Relaxed structures: ZrSe2

In ZrSe2, a fraction x of the Zr atoms was replaced by Hf. Every composition used one cell of 12 atoms with 4 of these sites, and the atoms and the lattice relaxed.

ZrSe2 (Pca21), relaxed in WC (SIESTA):
{"group": "Pca2_1", "cell": {"a": 6.694, "b": 6.332, "c": 6.399}, "sites": [["Se", "4a", 0.1105, 0.9114, 0.1327], ["Se", "4a", 0.2467, 0.4241, 0.9874], ["Zr", "4a", 0.0642, 0.7182, 0.7359]]}

HfZr3Se8 (P1), relaxed in r2SCAN (VASP):
12
Lattice="6.715 0.0007 -0.0056 0.0007 6.4057 0.0111 -0.0054 0.0112 6.4759" pbc="T T T"
Se 4.133 0.555 0.824
Se 0.778 5.859 0.809
Zr 6.31 1.796 1.539
Zr 2.949 4.614 1.562
Se 1.675 2.797 3.188
Se 5.075 3.639 3.176
Se 5.933 0.528 4.059
Se 2.558 5.858 4.071
Zr 3.77 1.792 4.781
Hf 0.408 4.627 4.819
Se 1.654 2.793 6.406
Se 5.016 3.651 6.4

HfZr3Se8 (P1), relaxed in PBEsol (GPAW):
12
Lattice="6.655 0.0002 -0.0084 0.0002 6.3158 0.016 -0.0081 0.0161 6.3747" pbc="T T T"
Se 4.072 0.552 0.819
Se 0.745 5.768 0.829
Zr 6.232 1.784 1.494
Zr 2.906 4.535 1.531
Se 1.654 2.719 3.14
Se 5.032 3.632 3.117
Se 5.902 0.543 4.004
Se 2.569 5.77 4.026
Zr 3.748 1.788 4.685
Hf 0.416 4.552 4.74
Se 1.645 2.711 6.314
Se 4.957 3.645 6.297

HfZr3Se8 (P1), relaxed in WC (SIESTA):
12
Lattice="6.6769 0.0016 -0.0049 0.0015 6.3165 0.0152 -0.0048 0.0153 6.3959" pbc="T T T"
Se 4.071 0.569 0.85
Se 0.736 5.755 0.844
Zr 6.256 1.784 1.496
Zr 2.917 4.539 1.53
Se 1.667 2.707 3.138
Se 5.059 3.648 3.119
Se 5.938 0.549 4.045
Se 2.585 5.757 4.064
Zr 3.766 1.786 4.697
Hf 0.422 4.55 4.743
Se 1.646 2.704 6.318
Se 4.976 3.659 6.306

HfZrSe4 (Pc), relaxed in r2SCAN (VASP):
{"group": "Pc", "cell": {"a": 6.47, "b": 6.388, "c": 6.697, "beta": 90.21}, "sites": [["Hf", "2a", 0.7418, 0.2775, 0.0615], ["Se", "2a", 0.1244, 0.0868, 0.115], ["Se", "2a", 0.4921, 0.436, 0.7533], ["Se", "2a", 0.628, 0.083, 0.382], ["Se", "2a", 0.9868, 0.4333, 0.7475], ["Zr", "2a", 0.2389, 0.2803, 0.4408]]}

HfZrSe4 (Pc), relaxed in PBEsol (GPAW):
{"group": "Pc", "cell": {"a": 6.38, "b": 6.308, "c": 6.644, "beta": 90.31}, "sites": [["Hf", "2a", 0.7398, 0.28, 0.0632], ["Se", "2a", 0.1275, 0.0875, 0.1118], ["Se", "2a", 0.4911, 0.4298, 0.7532], ["Se", "2a", 0.6294, 0.0859, 0.3868], ["Se", "2a", 0.9876, 0.4263, 0.747], ["Zr", "2a", 0.2366, 0.2825, 0.4379]]}

HfZrSe4 (Pc), relaxed in WC (SIESTA):
{"group": "Pc", "cell": {"a": 6.395, "b": 6.302, "c": 6.658, "beta": 90.21}, "sites": [["Hf", "2a", 0.7383, 0.2801, 0.0639], ["Se", "2a", 0.13, 0.0899, 0.1096], ["Se", "2a", 0.4895, 0.4274, 0.7543], ["Se", "2a", 0.6336, 0.0869, 0.3878], ["Se", "2a", 0.9848, 0.4248, 0.7462], ["Zr", "2a", 0.2357, 0.2821, 0.4381]]}

Hf3ZrSe8 (P1), relaxed in r2SCAN (VASP):
12
Lattice="6.68 0.0008 0.0067 0.0008 6.3714 0.0126 0.0064 0.0127 6.4613" pbc="T T T"
Se 4.123 0.539 0.838
Se 0.786 5.841 0.819
Hf 6.28 1.773 1.562
Hf 2.936 4.604 1.581
Se 1.67 2.785 3.166
Se 5.052 3.618 3.158
Se 5.919 0.538 4.046
Se 2.563 5.816 4.054
Zr 3.744 1.788 4.773
Hf 0.399 4.6 4.806
Se 1.655 2.799 6.411
Se 4.998 3.614 6.409

Hf3ZrSe8 (P1), relaxed in PBEsol (GPAW):
12
Lattice="6.6342 0.0003 0.0096 0.0003 6.2996 0.0164 0.0093 0.0165 6.3823" pbc="T T T"
Se 4.067 0.546 0.831
Se 0.751 5.757 0.833
Hf 6.223 1.766 1.53
Hf 2.908 4.536 1.557
Se 1.659 2.715 3.137
Se 5.027 3.619 3.122
Se 5.898 0.548 4.013
Se 2.576 5.749 4.027
Zr 3.735 1.787 4.698
Hf 0.414 4.54 4.743
Se 1.654 2.73 6.336
Se 4.956 3.611 6.328

Hf3ZrSe8 (P1), relaxed in WC (SIESTA):
12
Lattice="6.6407 0.0016 0.0071 0.0016 6.2877 0.0153 0.0069 0.0154 6.3907" pbc="T T T"
Se 0.745 5.74 0.85
Se 4.062 0.555 0.861
Hf 6.227 1.765 1.521
Hf 2.906 4.529 1.549
Se 1.665 2.699 3.124
Se 5.038 3.626 3.109
Se 5.918 0.555 4.035
Se 2.585 5.722 4.048
Zr 3.739 1.78 4.698
Hf 0.413 4.528 4.739
Se 1.644 2.713 6.33
Se 4.955 3.622 6.324

HfSe2 (Pca21), relaxed in WC (SIESTA):
{"group": "Pca2_1", "cell": {"a": 6.622, "b": 6.274, "c": 6.388}, "sites": [["Hf", "4a", 0.0616, 0.7197, 0.738], ["Se", "4a", 0.1114, 0.9118, 0.1309], ["Se", "4a", 0.2455, 0.4281, 0.9871]]}
